Relaxed structures: Si2CGe

Biaxial strain was applied to Si2CGe in the (010) plane. Positive strain is tensile. Indices refer to the conventional cell of the ordered crystal (Cm). The atoms and the rest of the lattice relaxed, so that the only stress is the imposed one.

Si2CGe (Cm), -1.2% biaxial strain in the (010) plane, relaxed in PBE (GPAW):
{"group": "Cm", "cell": {"a": 11.376, "b": 3.471, "c": 6.173, "beta": 99.53}, "sites": [["C", "2a", 0.255, 0, 0.781], ["C", "2a", 0.493, 0.5, 0.9701], ["Ge", "2a", 0.0042, 0.5, 0.5047], ["Ge", "2a", 0.2452, 0.5, 0.2545], ["Si", "2a", 0.165, 0, 0.0208], ["Si", "2a", 0.2113, 0.5, 0.6256], ["Si", "2a", 0.4254, 0, 0.8377], ["Si", "2a", 0.4507, 0.5, 0.2558]]}

Si2CGe (Cm), -2.4% biaxial strain in the (010) plane, relaxed in PBE (GPAW):
{"group": "Cm", "cell": {"a": 11.238, "b": 3.502, "c": 6.098, "beta": 99.53}, "sites": [["C", "2a", 0.2548, 0, 0.7815], ["C", "2a", 0.4926, 0.5, 0.9674], ["Ge", "2a", 0.0041, 0.5, 0.5026], ["Ge", "2a", 0.2445, 0.5, 0.2548], ["Si", "2a", 0.1651, 0, 0.0227], ["Si", "2a", 0.2122, 0.5, 0.6281], ["Si", "2a", 0.4257, 0, 0.8373], ["Si", "2a", 0.4511, 0.5, 0.2557]]}

Si2CGe (Cm), -3.6% biaxial strain in the (010) plane, relaxed in PBE (GPAW):
{"group": "Cm", "cell": {"a": 11.1, "b": 3.534, "c": 6.024, "beta": 99.53}, "sites": [["C", "2a", 0.2546, 0, 0.7822], ["C", "2a", 0.492, 0.5, 0.9642], ["Ge", "2a", 0.004, 0.5, 0.5001], ["Ge", "2a", 0.2436, 0.5, 0.2554], ["Si", "2a", 0.165, 0, 0.0246], ["Si", "2a", 0.2131, 0.5, 0.6315], ["Si", "2a", 0.4262, 0, 0.8367], ["Si", "2a", 0.4515, 0.5, 0.2553]]}

Si2CGe (Cm), -3.6% biaxial strain in the (010) plane, other dimensions held, relaxed in PBE (GPAW):
{"group": "Cm", "cell": {"a": 11.1, "b": 3.444, "c": 6.024, "beta": 99.53}, "sites": [["C", "2a", 0.2548, 0, 0.7823], ["C", "2a", 0.4922, 0.5, 0.9642], ["Ge", "2a", 0.0042, 0.5, 0.5021], ["Ge", "2a", 0.2445, 0.5, 0.2579], ["Si", "2a", 0.1647, 0, 0.023], ["Si", "2a", 0.2126, 0.5, 0.6308], ["Si", "2a", 0.4259, 0, 0.8366], ["Si", "2a", 0.4511, 0.5, 0.2532]]}
